Trigonal AuScF4 from first principles

This crystal was built from CuGaF4 (R-3m; itself made from CdF2 by substitution) by replacing Ga by Sc, then replacing Cu by Au.

Structure relaxed by PBE in the program VASP. Also run on that structure: rSCAN (GPAW). Relaxed separately: the machine-learned potential SevenNet-l3i5.

Computing times, on virtual CPUs of a shared server
Method | k-points | One run
PBE (VASP) | 8×8×8 | not given
rSCAN (GPAW) | 8×8×8 | 14 min on 2 CPUs
SevenNet-l3i5 | n/a | under 1 s on 1 CPU
One run is the wall time to compute the 6-atom cell from scratch, at fixed geometry with those k-points, plus any analysis of its bands, orbitals and charges, which differs between methods.

A machine-learned potential finds that this structure, once disturbed, distorts and gains at least 154 meV per atom.

The crystal is trigonal (R-3m). Its primitive cell in JSON:
{"lattice_angstrom": [[-1.8857, 3.2661, 0.0], [1.8857, 3.2661, 0.0], [-1.8857, -1.0887, -6.8415]], "species": ["F", "F", "F", "F", "Au", "Sc"], "fractional": [[0.4011, 0.1978, 0.7966], [0.1447, 0.7106, 0.5659], [0.8553, 0.2894, 0.4341], [0.5989, 0.8022, 0.2034], [0.0, 0.0, 0.0], [0.5, 0.0, 0.5]]}

Sc has 8 F at 2.03 to 2.22 Å; Au has 8 F at 2.58 to 2.97 Å.

Band gap (eV): PBE gives 0.56, rSCAN gives 0.95
Formation energy (eV/atom): PBE gives −2.567, SevenNet-l3i5 gives −2.649
Volume per atom (Å³): PBE gives 14.05, SevenNet-l3i5 gives 13.85
Harmonic-mean electron mass (m_e): PBE gives 0.695
Highest TO phonon at Γ (cm⁻¹): SevenNet-l3i5 gives 477

In PBE the gap is indirect; the valence edge is mainly Au d; the conduction edge is mainly Au s.

At 0 K, local-orbital PBE in the program SIESTA finds it unstable against strain.